Relaxed structures: ZnGa2SeTe3

The Se and Te atoms of ZnGa2SeTe3 were arranged in different patterns on the sites that they share. All patterns used one cell of 14 atoms with 8 of these sites, and the atoms and the lattice relaxed.

ZnGa2SeTe3 (P1), P1 order with 50% unlike pairs, relaxed in HSE06 (VASP):
14
Lattice="2.9269 -2.9276 -5.8171 -3.1015 3.0154 -5.8207 5.8141 5.9419 0.0007" pbc="T T T"
Ga 2.626 2.952 -11.633
Se 1.292 1.508 -10.174
Te 4.081 4.507 -10.08
Ga -0.167 2.919 -8.808
Te 1.436 -1.381 -7.399
Te 4.177 1.366 -7.388
Te 1.329 4.561 -7.4
Te 4.07 7.309 -7.39
Zn 2.927 -2.917 -5.806
Zn 2.82 3.026 -5.807
Ga 5.621 5.879 -5.814
Se 4.286 4.435 -4.355
Te 1.261 1.492 -4.261
Ga 2.827 5.846 -2.988

ZnGa2SeTe3 (P1), P1 order with 50% unlike pairs, relaxed in PBEsol (VASP):
14
Lattice="2.8918 -2.8863 -5.7643 -3.0474 2.9568 -5.7512 5.7473 5.8616 0.0004" pbc="T T T"
Ga 2.608 2.889 -11.51
Se 1.326 1.415 -10.036
Te 4.023 4.478 -9.958
Ga -0.144 2.859 -8.711
Te 1.466 -1.334 -7.352
Te 4.085 1.325 -7.337
Te 1.37 4.518 -7.345
Te 3.989 7.178 -7.33
Zn 2.894 -2.869 -5.753
Ga 5.56 5.784 -5.752
Zn 2.798 2.983 -5.746
Se 4.278 4.311 -4.278
Te 1.227 1.512 -4.201
Ga 2.808 5.754 -2.953

ZnGa2SeTe3 (P1), P1 order with 50% unlike pairs, relaxed in r2SCAN (VASP):
14
Lattice="2.9273 -2.9226 -5.8199 -3.0887 3.0013 -5.8122 5.813 5.934 -0.0014" pbc="T T T"
Zn -0.161 0.088 -11.617
Se 1.306 1.486 -10.169
Te 4.093 4.502 -10.082
Ga -0.15 2.903 -8.804
Te 1.445 -1.384 -7.394
Te 4.173 1.372 -7.387
Te 1.343 4.545 -7.391
Te 4.072 7.301 -7.384
Ga 5.725 -0.063 -5.818
Zn 2.826 3.016 -5.801
Ga 5.624 5.866 -5.815
Se 4.293 4.413 -4.354
Te 1.267 1.496 -4.265
Ga 2.837 5.83 -2.989

ZnGa2SeTe3 (C2), relaxed in PBEsol (VASP):
{"group": "C2", "cell": {"a": 8.353, "b": 11.476, "c": 8.22, "beta": 90.19}, "sites": [["Ga", "2a", 0, 0.4938, 0], ["Ga", "2b", 0, 0.0034, 0.5], ["Ga", "4c", 0.2458, 0.2419, 0.7382], ["Se", "4c", 0.2477, 0.6123, 0.498], ["Te", "4c", 0.0001, 0.3837, 0.2796], ["Te", "4c", 0.0008, 0.8761, 0.2341], ["Te", "4c", 0.227, 0.108, 0.998], ["Zn", "4c", 0.2464, 0.2411, 0.2613]]}

ZnGa2SeTe3 (C2), relaxed in r2SCAN (VASP):
{"group": "C2", "cell": {"a": 8.461, "b": 11.591, "c": 8.318, "beta": 90.23}, "sites": [["Ga", "2a", 0, 0.4934, 0], ["Ga", "2b", 0, 0.0042, 0.5], ["Ga", "4c", 0.246, 0.2419, 0.7386], ["Se", "4c", 0.2469, 0.1147, 0.5034], ["Te", "4c", 0.0005, 0.3808, 0.7264], ["Te", "4c", 0.0021, 0.8744, 0.2402], ["Te", "4c", 0.2335, 0.1102, 0.9975], ["Zn", "4c", 0.2477, 0.2411, 0.2617]]}

ZnGa2SeTe3 (P1), P1 order with 42% unlike pairs, relaxed in HSE06 (VASP):
14
Lattice="2.9742 -2.9205 -5.8135 -3.0553 2.9032 -5.8215 5.8337 6.0317 0.0491" pbc="T T T"
Se 1.409 1.355 -10.195
Te 4.237 4.451 -10.145
Ga -0.086 2.728 -8.797
Te 1.569 -1.453 -7.493
Te 4.278 1.29 -7.429
Te 1.411 4.407 -7.413
Se 4.341 7.343 -7.323
Zn -2.929 2.812 -5.927
Ga 5.789 5.966 -5.904
Zn 2.903 2.885 -5.837
Ga -0.207 5.74 -5.815
Te 1.336 1.42 -4.289
Te 4.514 4.322 -4.315
Ga 2.879 5.836 -2.942

ZnGa2SeTe3 (P1), P1 order with 42% unlike pairs, relaxed in PBEsol (VASP):
14
Lattice="2.9386 -2.8775 -5.7602 -3.0009 2.8595 -5.7585 5.753 5.9487 0.0403" pbc="T T T"
Se 1.438 1.282 -10.067
Te 4.172 4.437 -10.031
Ga -0.072 2.685 -8.711
Te 1.597 -1.401 -7.443
Te 4.178 1.251 -7.386
Te 1.448 4.372 -7.36
Se 4.235 7.216 -7.283
Zn -2.874 2.774 -5.864
Ga 5.709 5.883 -5.855
Zn 2.879 2.846 -5.778
Ga -0.196 5.656 -5.756
Te 1.297 1.449 -4.231
Te 4.498 4.213 -4.248
Ga 2.849 5.748 -2.917

ZnGa2SeTe3 (P1), P1 order with 42% unlike pairs, relaxed in r2SCAN (VASP):
14
Lattice="2.9737 -2.9122 -5.8154 -3.0448 2.8972 -5.8194 5.8253 6.0194 0.043" pbc="T T T"
Se 1.416 1.338 -10.201
Te 4.24 4.454 -10.153
Ga -0.076 2.717 -8.803
Te 1.576 -1.45 -7.487
Te 4.27 1.299 -7.43
Te 1.424 4.395 -7.41
Se 4.33 7.328 -7.331
Zn -2.922 2.796 -5.927
Ga 5.784 5.96 -5.908
Zn 2.909 2.883 -5.837
Ga -0.204 5.725 -5.818
Te 1.344 1.43 -4.294
Te 4.512 4.312 -4.317
Ga 2.878 5.828 -2.946
